Orthorhombic AgCuAuInBi2 from first principles

This crystal was modelled from AgAu2InSb2 (P-4m2; itself made from AuIn2 by substitution) by replacing Sb by Bi, then making a 1 + 1 superlattice of Au and Cu (100) planes ({110} on the underlying cubic axes).

How was it computed?
Structure relaxed by r2SCAN in the program VASP. Relaxed separately: PBEsol (VASP), the machine-learned potential PET-OMat-S and r2SCAN-L (VASP).

Computing times, on virtual CPUs of a shared Intel Xeon server
Method | k-points | One run
r2SCAN (VASP) | 8×8×6 | 5.9 min on 6 CPUs
PBEsol (VASP) | 8×8×6 | 2.9 min on 2 CPUs
SCAN (VASP) | 8×8×6 | 22 min on 2 CPUs
r2SCAN-L (VASP) | 8×8×6 | 12 min on 16 CPUs
PET-OMat-S | n/a | under 1 s on 1 CPU
One run is the wall time to compute the 6-atom cell from scratch, at fixed geometry with those k-points, plus any analysis of its bands, orbitals and charges, which differs between methods.

Optical values are for the mean permittivity over polarisations, from direct transitions, broadened by 0.1 eV or more, and lack excitons, local fields and phonons. They have a k-mesh of their own (14×14×10), which can leave them a few per cent off. Free electrons have Gaussian fillings of 0.2 eV here, and an assumed damping of 0.1 eV. In tests on known metals, the reflectance of orange or red light was typically 5 points off, but up to 30 in coloured ones such as copper and gold. In tests on known crystals, the index and extinction at 193 nm were typically 0.1 off, and at times 0.6. r2SCAN-L is an orbital-free form of r2SCAN, which takes the density's Laplacian in place of the kinetic energy density. The k-mesh alone can make changes of about 3% in the density of states, so its trend here is hardly resolved.

Where are the atoms?
The crystal is orthorhombic (Pmm2). Its primitive cell in POSCAR format:
AgCuAuInBi2
1.0
-4.6361 0 0
0 0 -4.6127
0 -6.6858 0
Ag In Bi Cu Au
1 1 2 1 1
Direct
0.5 0.5 0.9854
0 0 0.502
0.5 0.5 0.5248
0 0 0.9853
0 0.5 0.7518
0.5 0 0.2507

What is known of its stability?
At 0 K, PET-OMat-S finds a vibration that is very soft or unstable. In r2SCAN it is unstable against its elements.

What does the calculation predict?
Formation energy (eV/atom): r2SCAN gives 0.043, PBEsol gives 0.041, PET-OMat-S gives 0.038
Volume per atom (Å³): r2SCAN gives 23.83, PBEsol gives 23.19, PET-OMat-S gives 24.53, r2SCAN-L gives 24.36
Reflectance at 589 nm (%): r2SCAN gives 71.0, PBEsol gives 69.9, r2SCAN-L gives 67.6
Refractive index at 589 nm: r2SCAN gives 1.99, PBEsol gives 1.97, r2SCAN-L gives 1.96
Extinction coefficient at 193 nm: r2SCAN gives 1.84, PBEsol gives 1.84, r2SCAN-L gives 1.81
Bulk modulus (GPa): PET-OMat-S gives 60

It has no band gap in r2SCAN.